VMoI6 (P-31m)

VMoI6 was modelled from VMoBr6 (P-31m; itself made from MoBr3 by substitution) by replacing Br by I.

Method
Our DFT code relaxed the cell in rVV10, with our DFT code's soft PAW datasets, plane waves to 420 eV, Gaussian smearing of 0.1 eV. That geometry also served for r2SCAN+rVV10 (VASP) and the hybrid HSE06 (our DFT code).

Computing times, on virtual CPUs of a shared Intel Xeon (Granite Rapids) server
Method | k-points | One run
rVV10 (our DFT code) | 7×7×7 | 1.8 min on 6 CPUs
r2SCAN+rVV10 (VASP) | 7×7×7 | not given
HSE06 (our DFT code) | 4×4×4 | 2 min on 16 CPUs
One run is the wall time to compute the 8-atom cell from scratch, at fixed geometry with those k-points, plus any analysis of its bands, orbitals and charges, which differs between methods.

A machine-learned potential finds that this structure, once disturbed, distorts and gains at least 8 meV per atom. The density of states is a broadened average over interpolated bands, and can be 20% or more from the value at the Fermi level itself. rVV10 often misses the gap of magnetic compounds like this one. The formation energy's elemental references include the I2 molecule. Bulk VMoI6 was computed with parallel spins. At its relaxed geometry under rVV10, the lower of two antiparallel starts ends within 15 meV per magnetic atom, so the true order is left open. The geometry comes from the rVV10 functional, which tends to make lattice constants too large, by up to about 3%.

Structure
Trigonal, P-31m (No. 162), with a = 7.064 Å, c = 6.470 Å
V 1b (0, 0, 1/2)
I 6k (0, 0.3229, 0.252)
Mo 1a (0, 0, 0)

Properties
Formation energy (eV/atom): rVV10 gives −0.704
Spin moment per atom (μB): rVV10 gives 0.52, r2SCAN+rVV10 gives 0.62, HSE06 gives 0.62
Volume per atom (Å³): rVV10 gives 34.95
Density of states at E_F (states/eV per atom): rVV10 gives 0.57

It has no band gap in rVV10, and the states at the Fermi level are mainly V d, I p and Mo d. Local-orbital LDA in the program CP2K has no result, as it didn't converge within the allowed steps.